Relaxed structures: FeNiB2

One point defect at a time was put into FeNiB2: Fe-on-Ni antisite; N interstitial. The perfect cell has 24 atoms. Its lattice was held, and the atoms relaxed.

FeNiB2 (C2/m), spin-polarized, relaxed in PBEsol (VASP):
{"group": "C2/m", "cell": {"a": 7.253, "b": 2.821, "c": 6.052, "beta": 90.19}, "sites": [["B", "4i", 0.07, 0.5, 0.8701], ["B", "4i", 0.0743, 0.5, 0.3795], ["Fe", "4i", 0.1389, 0, 0.6315], ["Ni", "4i", 0.1437, 0, 0.1196]]}

A neutral Fe-on-Ni antisite in FeNiB2 (C2/m), 24-atom cell, spin-polarized, relaxed in PBEsol (VASP):
24
Lattice="3.6266 -4.2322 -0.006 -3.6266 -4.2322 0.006 0.0098 0 -6.0521" pbc="T T T"
B -0.509 -7.059 -5.284
Ni 1.032 -5.652 -5.329
Ni -2.563 -4.232 -5.3
B -0.502 -4.232 -5.268
Ni 1.032 -2.813 -5.329
B -0.509 -1.405 -5.284
B 0.539 -7.044 -3.753
Fe -0.999 -5.637 -3.819
B 0.538 -4.232 -3.752
Fe 2.612 -4.232 -3.846
Fe -0.999 -2.827 -3.819
B 0.539 -1.42 -3.753
B -0.541 -7.068 -2.285
Fe -2.617 -4.232 -2.26
B -0.535 -4.232 -2.287
B -0.541 -1.396 -2.285
Fe 1.011 -5.637 -2.238
Fe 1.011 -2.827 -2.238
B 0.496 -7.072 -0.788
B 0.565 -4.232 -0.786
B 0.496 -1.393 -0.788
Ni -1.041 -5.624 -0.725
Fe 2.644 -4.232 -0.684
Ni -1.041 -2.84 -0.725

A neutral N interstitial in FeNiB2 (C2/m), 24-atom cell, spin-polarized, relaxed in PBEsol (VASP):
25
Lattice="3.6266 -4.2322 -0.006 -3.6266 -4.2322 0.006 0.0098 0 -6.0521" pbc="T T T"
Ni 1.177 -5.643 -5.634
B -0.513 -7.077 -5.311
Ni -2.542 -4.209 -5.296
B -0.513 -4.209 -5.311
Ni 1.085 -2.844 -5.302
B -0.401 -1.411 -5.294
Fe -1.004 -5.643 -3.758
N 1.003 -5.643 -3.826
Fe 2.657 -4.152 -3.822
Fe -0.97 -2.901 -3.816
B 0.515 -1.411 -3.762
B 0.577 -7.095 -3.732
B 0.577 -4.191 -3.732
B -0.459 -1.411 -2.262
B -0.541 -7.088 -2.243
Fe -2.591 -4.248 -2.241
B -0.541 -4.198 -2.243
Fe 1.036 -2.806 -2.247
Fe 1.07 -5.643 -2.034
B 0.534 -7.112 -0.782
B 0.534 -4.174 -0.782
Ni 2.638 -4.197 -0.758
Ni -0.989 -2.857 -0.752
B 0.537 -1.411 -0.763
Ni -1.058 -5.643 -0.694
